Relaxed structures: HgZnSTe

A uniaxial stress strained HgZnSTe along [001]. Positive strain is tensile. Indices refer to the conventional cell of the ordered crystal (I212121). The atoms and the rest of the lattice relaxed, so that the only stress is the imposed one.

HgZnSTe (I212121), relaxed in PBEsol (our DFT code):
{"group": "I2_12_12_1", "cell": {"a": 5.891, "b": 5.946, "c": 11.98}, "sites": [["Hg", "4a", 0.2211, 0.5, 0.25], ["S", "4c", 0, 0.25, 0.1118], ["Te", "4c", 0, 0.25, 0.6114], ["Zn", "4b", 0.25, 0.0453, 0]]}

HgZnSTe (I212121), relaxed in vdW-DF3-opt2 (Quantum ESPRESSO):
{"group": "I2_12_12_1", "cell": {"a": 5.931, "b": 5.998, "c": 12.162}, "sites": [["Hg", "4a", 0.221, 0.5, 0.25], ["S", "4c", 0, 0.25, 0.1108], ["Te", "4c", 0, 0.25, 0.6108], ["Zn", "4b", 0.25, 0.0461, 0]]}

HgZnSTe (I212121), relaxed in LDA (CP2K):
{"group": "I2_12_12_1", "cell": {"a": 5.851, "b": 5.891, "c": 11.904}, "sites": [["Hg", "4a", 0.2167, 0.5, 0.25], ["S", "4c", 0, 0.25, 0.111], ["Te", "4c", 0, 0.25, 0.612], ["Zn", "4b", 0.25, 0.0439, 0]]}

HgZnSTe (I212121), -0.75% uniaxial strain along [001], relaxed in r2SCAN (our DFT code):
{"group": "I2_12_12_1", "cell": {"a": 5.946, "b": 6.004, "c": 12.039}, "sites": [["Hg", "4a", 0.2217, 0.5, 0.25], ["S", "4c", 0, 0.25, 0.1108], ["Te", "4c", 0, 0.25, 0.6116], ["Zn", "4b", 0.25, 0.0448, 0]]}

HgZnSTe (I212121), -0.75% uniaxial strain along [001], relaxed in PBEsol (our DFT code):
{"group": "I2_12_12_1", "cell": {"a": 5.91, "b": 5.962, "c": 11.89}, "sites": [["Hg", "4a", 0.221, 0.5, 0.25], ["S", "4c", 0, 0.25, 0.1118], ["Te", "4c", 0, 0.25, 0.6113], ["Zn", "4b", 0.25, 0.0451, 0]]}

HgZnSTe (I212121), -0.75% uniaxial strain along [001], relaxed in vdW-DF3-opt2 (Quantum ESPRESSO):
{"group": "I2_12_12_1", "cell": {"a": 5.952, "b": 6.015, "c": 12.07}, "sites": [["Hg", "4a", 0.2209, 0.5, 0.25], ["S", "4c", 0, 0.25, 0.1108], ["Te", "4c", 0, 0.25, 0.6108], ["Zn", "4b", 0.25, 0.0459, 0]]}

HgZnSTe (I212121), -0.75% uniaxial strain along [001], relaxed in LDA (CP2K):
{"group": "I2_12_12_1", "cell": {"a": 5.87, "b": 5.908, "c": 11.816}, "sites": [["Hg", "4a", 0.2167, 0.5, 0.25], ["S", "4c", 0, 0.25, 0.111], ["Te", "4c", 0, 0.25, 0.6119], ["Zn", "4b", 0.25, 0.0437, 0]]}

HgZnSTe (I212121), +0.75% uniaxial strain along [001], relaxed in r2SCAN (our DFT code):
{"group": "I2_12_12_1", "cell": {"a": 5.907, "b": 5.972, "c": 12.221}, "sites": [["Hg", "4a", 0.2221, 0.5, 0.25], ["S", "4c", 0, 0.25, 0.1108], ["Te", "4c", 0, 0.25, 0.6118], ["Zn", "4b", 0.25, 0.0453, 0]]}

HgZnSTe (I212121), +0.75% uniaxial strain along [001], relaxed in PBEsol (our DFT code):
{"group": "I2_12_12_1", "cell": {"a": 5.871, "b": 5.929, "c": 12.07}, "sites": [["Hg", "4a", 0.2212, 0.5, 0.25], ["S", "4c", 0, 0.25, 0.1118], ["Te", "4c", 0, 0.25, 0.6115], ["Zn", "4b", 0.25, 0.0454, 0]]}

HgZnSTe (I212121), +0.75% uniaxial strain along [001], relaxed in vdW-DF3-opt2 (Quantum ESPRESSO):
{"group": "I2_12_12_1", "cell": {"a": 5.911, "b": 5.981, "c": 12.253}, "sites": [["Hg", "4a", 0.2211, 0.5, 0.25], ["S", "4c", 0, 0.25, 0.1108], ["Te", "4c", 0, 0.25, 0.6109], ["Zn", "4b", 0.25, 0.0463, 0]]}

HgZnSTe (I212121), +0.75% uniaxial strain along [001], relaxed in LDA (CP2K):
{"group": "I2_12_12_1", "cell": {"a": 5.832, "b": 5.874, "c": 11.994}, "sites": [["Hg", "4a", 0.2167, 0.5, 0.25], ["S", "4c", 0, 0.25, 0.111], ["Te", "4c", 0, 0.25, 0.6121], ["Zn", "4b", 0.25, 0.0441, 0]]}

HgZnSTe (I212121), +1.5% uniaxial strain along [001], relaxed in r2SCAN (our DFT code):
{"group": "I2_12_12_1", "cell": {"a": 5.887, "b": 5.956, "c": 12.311}, "sites": [["Hg", "4a", 0.2223, 0.5, 0.25], ["S", "4c", 0, 0.25, 0.1108], ["Te", "4c", 0, 0.25, 0.6118], ["Zn", "4b", 0.25, 0.0455, 0]]}

HgZnSTe (I212121), +1.5% uniaxial strain along [001], relaxed in PBEsol (our DFT code):
{"group": "I2_12_12_1", "cell": {"a": 5.852, "b": 5.913, "c": 12.159}, "sites": [["Hg", "4a", 0.2213, 0.5, 0.25], ["S", "4c", 0, 0.25, 0.1118], ["Te", "4c", 0, 0.25, 0.6116], ["Zn", "4b", 0.25, 0.0456, 0]]}

HgZnSTe (I212121), +1.5% uniaxial strain along [001], relaxed in vdW-DF3-opt2 (Quantum ESPRESSO):
{"group": "I2_12_12_1", "cell": {"a": 5.891, "b": 5.965, "c": 12.344}, "sites": [["Hg", "4a", 0.2213, 0.5, 0.25], ["S", "4c", 0, 0.25, 0.1108], ["Te", "4c", 0, 0.25, 0.611], ["Zn", "4b", 0.25, 0.0465, 0]]}

HgZnSTe (I212121), +1.5% uniaxial strain along [001], relaxed in LDA (CP2K):
{"group": "I2_12_12_1", "cell": {"a": 5.813, "b": 5.857, "c": 12.083}, "sites": [["Hg", "4a", 0.2168, 0.5, 0.25], ["S", "4c", 0, 0.25, 0.1111], ["Te", "4c", 0, 0.25, 0.6121], ["Zn", "4b", 0.25, 0.0443, 0]]}

HgZnSTe (I212121), +1.5% uniaxial strain along [001], other dimensions held, relaxed in r2SCAN (our DFT code):
{"group": "I2_12_12_1", "cell": {"a": 5.926, "b": 5.988, "c": 12.311}, "sites": [["Hg", "4a", 0.2233, 0.5, 0.25], ["S", "4c", 0, 0.25, 0.1108], ["Te", "4c", 0, 0.25, 0.6118], ["Zn", "4b", 0.25, 0.0458, 0]]}

HgZnSTe (I212121), +1.5% uniaxial strain along [001], other dimensions held, relaxed in PBEsol (our DFT code):
{"group": "I2_12_12_1", "cell": {"a": 5.89, "b": 5.946, "c": 12.159}, "sites": [["Hg", "4a", 0.2221, 0.5, 0.25], ["S", "4c", 0, 0.25, 0.1118], ["Te", "4c", 0, 0.25, 0.6115], ["Zn", "4b", 0.25, 0.0458, 0]]}

HgZnSTe (I212121), +1.5% uniaxial strain along [001], other dimensions held, relaxed in vdW-DF3-opt2 (Quantum ESPRESSO):
{"group": "I2_12_12_1", "cell": {"a": 5.931, "b": 5.998, "c": 12.344}, "sites": [["Hg", "4a", 0.2222, 0.5, 0.25], ["S", "4c", 0, 0.25, 0.1108], ["Te", "4c", 0, 0.25, 0.6109], ["Zn", "4b", 0.25, 0.0468, 0]]}

HgZnSTe (I212121), +1.5% uniaxial strain along [001], other dimensions held, relaxed in LDA (CP2K):
{"group": "I2_12_12_1", "cell": {"a": 5.851, "b": 5.891, "c": 12.083}, "sites": [["Hg", "4a", 0.2176, 0.5, 0.25], ["S", "4c", 0, 0.25, 0.1111], ["Te", "4c", 0, 0.25, 0.6121], ["Zn", "4b", 0.25, 0.0445, 0]]}
